Relaxed structures: MoReS4

In MoReS4, every Mo atom was replaced by Ti, V, Nb or W. Each began in the structure of MoReS4, and the atoms and the lattice relaxed within its symmetry.

MoReS4 (P-6m2), unstable to distortion according to a learned potential, relaxed in LDA (SIESTA):
{"group": "P-6m2", "cell": {"a": 3.116, "c": 11.752}, "sites": [["Mo", "1e", "2/3", "1/3", 0], ["Re", "1d", "1/3", "2/3", 0.5], ["S", "2h", "1/3", "2/3", 0.1336], ["S", "2i", "2/3", "1/3", 0.3666]]}

TiReS4 (P-6m2), unstable to distortion according to a learned potential, relaxed in rev-vdW-DF2 (VASP):
{"group": "P-6m2", "cell": {"a": 3.281, "c": 11.737}, "sites": [["Re", "1d", "1/3", "2/3", 0.5], ["S", "2h", "1/3", "2/3", 0.1291], ["S", "2i", "2/3", "1/3", 0.3739], ["Ti", "1e", "2/3", "1/3", 0]]}

TiReS4 (P-6m2), unstable to distortion according to a learned potential, relaxed in LDA (SIESTA):
{"group": "P-6m2", "cell": {"a": 3.216, "c": 11.326}, "sites": [["Re", "1d", "1/3", "2/3", 0.5], ["S", "2h", "1/3", "2/3", 0.1336], ["S", "2i", "2/3", "1/3", 0.368], ["Ti", "1e", "2/3", "1/3", 0]]}

VReS4 (P-6m2), relaxed in rev-vdW-DF2 (VASP):
{"group": "P-6m2", "cell": {"a": 3.173, "c": 11.617}, "sites": [["Re", "1d", "1/3", "2/3", 0.5], ["S", "2h", "1/3", "2/3", 0.1263], ["S", "2i", "2/3", "1/3", 0.3666], ["V", "1e", "2/3", "1/3", 0]]}

VReS4 (P-6m2), relaxed in LDA (SIESTA):
{"group": "P-6m2", "cell": {"a": 3.101, "c": 11.299}, "sites": [["Re", "1d", "1/3", "2/3", 0.5], ["S", "2h", "1/3", "2/3", 0.1302], ["S", "2i", "2/3", "1/3", 0.3604], ["V", "1e", "2/3", "1/3", 0]]}

NbReS4 (P-6m2), unstable to distortion according to a learned potential, relaxed in rev-vdW-DF2 (VASP):
{"group": "P-6m2", "cell": {"a": 3.28, "c": 11.8}, "sites": [["Nb", "1e", "2/3", "1/3", 0], ["Re", "1d", "1/3", "2/3", 0.5], ["S", "2h", "1/3", "2/3", 0.1339], ["S", "2i", "2/3", "1/3", 0.3744]]}

NbReS4 (P-6m2), unstable to distortion according to a learned potential, relaxed in LDA (SIESTA):
{"group": "P-6m2", "cell": {"a": 3.218, "c": 11.421}, "sites": [["Nb", "1e", "2/3", "1/3", 0], ["Re", "1d", "1/3", "2/3", 0.5], ["S", "2h", "1/3", "2/3", 0.1384], ["S", "2i", "2/3", "1/3", 0.369]]}

WReS4 (P-6m2), unstable to distortion according to a learned potential, relaxed in rev-vdW-DF2 (VASP):
{"group": "P-6m2", "cell": {"a": 3.177, "c": 12.216}, "sites": [["Re", "1d", "1/3", "2/3", 0.5], ["S", "2h", "1/3", "2/3", 0.1292], ["S", "2i", "2/3", "1/3", 0.3729], ["W", "1e", "2/3", "1/3", 0]]}

WReS4 (P-6m2), unstable to distortion according to a learned potential, relaxed in LDA (SIESTA):
{"group": "P-6m2", "cell": {"a": 3.12, "c": 11.804}, "sites": [["Re", "1d", "1/3", "2/3", 0.5], ["S", "2h", "1/3", "2/3", 0.1335], ["S", "2i", "2/3", "1/3", 0.3674], ["W", "1e", "2/3", "1/3", 0]]}

VReS4 (P-6m2), held on the lattice of MoReS4, spin-polarized, relaxed in rev-vdW-DF2 (VASP):
{"group": "P-6m2", "cell": {"a": 3.172, "c": 12.155}, "sites": [["Re", "1d", "1/3", "2/3", 0.5], ["S", "2h", "1/3", "2/3", 0.1215], ["S", "2i", "2/3", "1/3", 0.3721], ["V", "1e", "2/3", "1/3", 0]]}

VReS4 (P-6m2), held on the lattice of MoReS4, spin-polarized, relaxed in LDA (SIESTA) (doubtful):
{"group": "P-6m2", "cell": {"a": 3.116, "c": 11.756}, "sites": [["Re", "1d", "1/3", "2/3", 0.5], ["S", "2h", "1/3", "2/3", 0.1256], ["S", "2i", "2/3", "1/3", 0.3661], ["V", "1e", "2/3", "1/3", 0]]}
